PtHgSn (F-43m)

This crystal was derived from PtHgPb (F-43m; itself made from PtIn2 by substitution) by replacing Pb by Sn.

Method
PBEsol: plane-wave DFT (VASP), gave the structure
PET-OMat-S: machine-learned potential, relaxed for itself
r2SCAN: meta-GGA DFT (GPAW), at the PBEsol geometry
PW91: plane-wave DFT (GPAW), relaxed for itself

Computing times, on virtual CPUs of a shared server
Method | k-points | One run
PBEsol (VASP) | 11×11×11 | not given
PW91 (GPAW) | 11×11×11 | 64 s on 2 CPUs
r2SCAN (GPAW) | 11×11×11 | 3 min on 2 CPUs
PET-OMat-S | n/a | under 1 s on 1 CPU
One run is the wall time to compute the 3-atom cell from scratch, at fixed geometry with those k-points, plus any analysis of its bands, orbitals and charges, which differs between methods.

The density of states is a broadened average over interpolated bands, and can be 20% or more from the value at the Fermi level itself. The Fermi velocity is from interpolated bands, which at times puts it 10 to 20% too low.

Structure
The crystal is cubic (F-43m). Its primitive cell in POSCAR format:
PtHgSn
1.0
0 3.2036 3.2036
3.2036 0 3.2036
3.2036 3.2036 0
Pt Hg Sn
1 1 1
Direct
0 0 0
0.25 0.25 0.25
0.75 0.75 0.75

Stability
At 0 K, PBEsol finds no imaginary vibration at the zone centre.

Properties
Property | PBEsol | PET-OMat-S | r2SCAN | PW91
Formation energy (eV/atom) | −0.265 | −0.235 | n/a | −0.248
Volume per atom (Å³) | 21.92 | 23.26 | n/a | 23.17
Bulk modulus (GPa) | 102 | 79 | n/a | n/a
Density of states at E_F (states/eV per atom) | 0.46 | n/a | 0.43 | 0.43
Shear modulus (GPa) | 17 | 7 | n/a | n/a
Debye temperature from elasticity (K) | 140 | 91 | n/a | n/a
Highest phonon at Γ (cm⁻¹) | 135 | 119 | n/a | n/a
Mean Fermi velocity (10⁵ m/s) | 9.0 | n/a | 9.8 | 9.1

It has no band gap in PBEsol.